Relaxed structures: CdSiAs2

The amount of Mn in CdSiAs2 was varied, by putting it in place of one Si atom in cells of 64, 40 and 16 atoms. In each cell the atoms and the lattice relaxed.

CdSiAs2 (I-42d), relaxed in HSEsol:
{"group": "I-42d", "cell": {"a": 5.855, "c": 10.887}, "sites": [["As", "8d", 0.2108, 0.25, 0.625], ["Cd", "4a", 0, 0, 0], ["Si", "4b", 0, 0, 0.5]]}

Mn substituting for Si in CdSiAs2 (I-42d), 6.25% Mn, spin-polarized, relaxed in r2SCAN:
{"group": "I-4", "cell": {"a": 11.837, "c": 21.945}, "sites": [["As", "8g", 0.1037, 0.6251, 0.1873], ["As", "8g", 0.1045, 0.6295, 0.6859], ["As", "8g", 0.1046, 0.1253, 0.6875], ["As", "8g", 0.1062, 0.1242, 0.1877], ["As", "8g", 0.124, 0.3543, 0.5631], ["As", "8g", 0.1245, 0.8546, 0.0624], ["As", "8g", 0.1249, 0.3544, 0.0622], ["As", "8g", 0.127, 0.8577, 0.5614], ["Cd", "2a", 0, 0, 0], ["Cd", "2b", 0, 0, 0.5], ["Cd", "4f", 0, 0.5, 0.5005], ["Cd", "8g", 0.001, 0.749, 0.3745], ["Cd", "8g", 0.0015, 0.2514, 0.8749], ["Cd", "8g", 0.2495, 0.7503, 0.2489], ["Mn", "2d", 0, 0.5, 0.75], ["Si", "2c", 0, 0.5, 0.25], ["Si", "4e", 0, 0, 0.2502], ["Si", "8g", 0.0013, 0.2493, 0.1252], ["Si", "8g", 0.0025, 0.753, 0.6239], ["Si", "8g", 0.249, 0.7492, 0.9997]]}

Mn substituting for Si in CdSiAs2 (I-42d), 6.25% Mn, spin-polarized, relaxed in PBEsol:
{"group": "I-4", "cell": {"a": 11.742, "c": 21.949}, "sites": [["As", "8g", 0.1022, 0.6266, 0.6879], ["As", "8g", 0.1053, 0.6253, 0.1872], ["As", "8g", 0.1064, 0.1254, 0.6874], ["As", "8g", 0.1083, 0.1242, 0.1881], ["As", "8g", 0.1244, 0.3565, 0.5633], ["As", "8g", 0.1247, 0.8567, 0.0628], ["As", "8g", 0.1249, 0.3558, 0.0621], ["As", "8g", 0.1268, 0.8585, 0.5616], ["Cd", "2a", 0, 0, 0], ["Cd", "2b", 0, 0, 0.5], ["Cd", "4f", 0, 0.5, 0.5005], ["Cd", "8g", 0.0008, 0.749, 0.3748], ["Cd", "8g", 0.0023, 0.252, 0.8741], ["Cd", "8g", 0.2487, 0.2495, 0.7515], ["Mn", "2d", 0, 0.5, 0.75], ["Si", "2c", 0, 0.5, 0.25], ["Si", "4e", 0, 0, 0.2504], ["Si", "8g", 0.0017, 0.2489, 0.1253], ["Si", "8g", 0.0021, 0.7521, 0.6242], ["Si", "8g", 0.2487, 0.7494, 0.9998]]}

Mn substituting for Si in CdSiAs2 (I-42d), 10% Mn, spin-polarized, relaxed in r2SCAN:
{"group": "I-4", "cell": {"a": 13.216, "c": 11.025}, "sites": [["As", "8g", 0.0323, 0.144, 0.8691], ["As", "8g", 0.0429, 0.6625, 0.6196], ["As", "8g", 0.058, 0.6357, 0.1274], ["As", "8g", 0.0678, 0.158, 0.3758], ["As", "8g", 0.2311, 0.7422, 0.8751], ["Cd", "2b", 0, 0, 0.5], ["Cd", "2d", 0, 0.5, 0.75], ["Cd", "8g", 0.0986, 0.2965, 0.0007], ["Cd", "8g", 0.1008, 0.8012, 0.2542], ["Mn", "2a", 0, 0, 0], ["Si", "2c", 0, 0.5, 0.25], ["Si", "8g", 0.0983, 0.7962, 0.7453], ["Si", "8g", 0.1005, 0.3011, 0.4988]]}

Mn substituting for Si in CdSiAs2 (I-42d), 10% Mn, spin-polarized, relaxed in PBEsol:
{"group": "I-4", "cell": {"a": 13.113, "c": 11.009}, "sites": [["As", "8g", 0.0317, 0.1413, 0.8741], ["As", "8g", 0.0436, 0.6622, 0.6211], ["As", "8g", 0.057, 0.6368, 0.1261], ["As", "8g", 0.0657, 0.1573, 0.3747], ["As", "8g", 0.2333, 0.742, 0.8746], ["Cd", "2b", 0, 0, 0.5], ["Cd", "2d", 0, 0.5, 0.75], ["Cd", "8g", 0.0999, 0.2965, 0.0001], ["Cd", "8g", 0.1011, 0.8019, 0.2512], ["Mn", "2a", 0, 0, 0], ["Si", "2c", 0, 0.5, 0.25], ["Si", "8g", 0.0985, 0.7972, 0.7468], ["Si", "8g", 0.0999, 0.3008, 0.4987]]}

Mn substituting for Si in CdSiAs2 (I-42d), 25% Mn, spin-polarized, relaxed in r2SCAN:
16
Lattice="-2.9588 2.9263 -5.5909 -2.9588 2.9263 5.5909 5.9285 5.8635 0" pbc="T T T"
Mn 0.003 2.929 -2.773
Cd -2.956 5.855 -2.738
As 1.486 7.52 -1.432
As -1.539 4.117 -1.333
Cd -0.008 0.042 -0.018
Cd 0.014 5.816 -0.018
Si -2.884 8.796 0.011
Si 2.9 8.778 0.011
As -4.228 4.406 1.358
As 1.736 4.369 1.411
As -1.684 7.304 1.358
As 4.198 7.352 1.411
Cd 0.008 8.787 2.726
Si 2.967 5.861 2.793
As 1.489 7.128 4.159
As -1.415 4.667 4.258

Mn substituting for Si in CdSiAs2 (I-42d), 25% Mn, spin-polarized, relaxed in PBEsol:
16
Lattice="-2.9304 2.908 -5.5492 -2.9304 2.908 5.5492 5.8649 5.8202 0" pbc="T T T"
Mn 0.001 2.909 -2.745
Cd -2.929 5.817 -2.708
As -1.488 4.081 -1.362
As 1.469 7.448 -1.418
Cd -0.01 5.792 -0.015
Si -2.881 8.742 0.011
Si 2.887 8.713 0.011
As 1.682 4.347 1.401
As -4.148 4.405 1.381
As -1.71 7.229 1.381
As 4.185 7.291 1.401
Cd 0.003 8.727 2.683
Si 2.933 5.819 2.774
As 1.467 7.098 4.131
As -1.44 4.646 4.187
Cd -2.919 2.934 5.534
